Relaxed structures: RuCoPdSi6

Biaxial strain was applied to RuCoPdSi6 in the (110) plane. Positive strain is tensile. The atoms and the rest of the lattice relaxed, so that the only stress is the imposed one.

RuCoPdSi6 (I4mm), +1.2% biaxial strain in the (110) plane, relaxed in PBE (VASP):
{"group": "Fmm2", "cell": {"a": 5.335, "b": 5.49, "c": 18.19}, "sites": [["Co", "4a", 0, 0, 0.0004], ["Pd", "4a", 0, 0, 0.6613], ["Ru", "4a", 0, 0, 0.3379], ["Si", "8b", 0.25, 0.25, 0.0714], ["Si", "8b", 0.25, 0.25, 0.2542], ["Si", "8b", 0.25, 0.25, 0.4246]]}

RuCoPdSi6 (I4mm), +2.4% biaxial strain in the (110) plane, relaxed in PBE (VASP):
{"group": "Fmm2", "cell": {"a": 5.258, "b": 5.555, "c": 18.406}, "sites": [["Co", "4a", 0, 0, 0.0003], ["Pd", "4a", 0, 0, 0.6613], ["Ru", "4a", 0, 0, 0.338], ["Si", "8b", 0.25, 0.25, 0.0711], ["Si", "8b", 0.25, 0.25, 0.2545], ["Si", "8b", 0.25, 0.25, 0.4247]]}

RuCoPdSi6 (I4mm), +3.6% biaxial strain in the (110) plane, relaxed in PBE (VASP):
{"group": "Fmm2", "cell": {"a": 5.193, "b": 5.62, "c": 18.621}, "sites": [["Co", "4a", 0, 0, 0.0002], ["Pd", "4a", 0, 0, 0.6613], ["Ru", "4a", 0, 0, 0.3381], ["Si", "8b", 0.25, 0.25, 0.0708], ["Si", "8b", 0.25, 0.25, 0.2548], ["Si", "8b", 0.25, 0.25, 0.4247]]}

RuCoPdSi6 (I4mm), +3.6% biaxial strain in the (110) plane, other dimensions held, relaxed in PBE (VASP):
{"group": "Fmm2", "cell": {"a": 5.424, "b": 5.62, "c": 18.621}, "sites": [["Co", "4a", 0, 0, 0.0001], ["Pd", "4a", 0, 0, 0.6612], ["Ru", "4a", 0, 0, 0.3379], ["Si", "8b", 0.25, 0.25, 0.0705], ["Si", "8b", 0.25, 0.25, 0.2556], ["Si", "8b", 0.25, 0.25, 0.4243]]}
